Relaxed structures: ZnCd3S4

One point defect at a time was put into ZnCd3S4: Zn-on-Cd antisite; Zn vacancy. The perfect cell has 32 atoms. Its lattice was held, and the atoms relaxed.

A neutral Zn-on-Cd antisite in ZnCd3S4 (P-43m), 32-atom cell, relaxed in PBE (VASP):
{"group": "I-42m", "cell": {"a": 11.615, "c": 11.615}, "sites": [["Cd", "2b", 0, 0, 0.5], ["Cd", "4c", 0, 0.5, 0], ["Cd", "16j", 0.0002, 0.2472, 0.7519], ["S", "8i", 0.1232, 0.1232, 0.889], ["S", "8i", 0.1332, 0.1332, 0.3827], ["S", "16j", 0.1311, 0.3677, 0.6197], ["Zn", "2a", 0, 0, 0], ["Zn", "8i", 0.247, 0.247, 0.0009]]}

A neutral Zn vacancy in ZnCd3S4 (P-43m), 32-atom cell, spin-polarized, relaxed in PBE (VASP):
{"group": "I-43m", "cell": {"a": 11.615}, "sites": [["Cd", "24g", 0.0035, 0.2482, 0.7518], ["S", "8c", 0.1194, 0.1194, 0.8806], ["S", "24g", 0.1181, 0.1181, 0.381], ["Zn", "6b", 0, 0, 0.5]]}
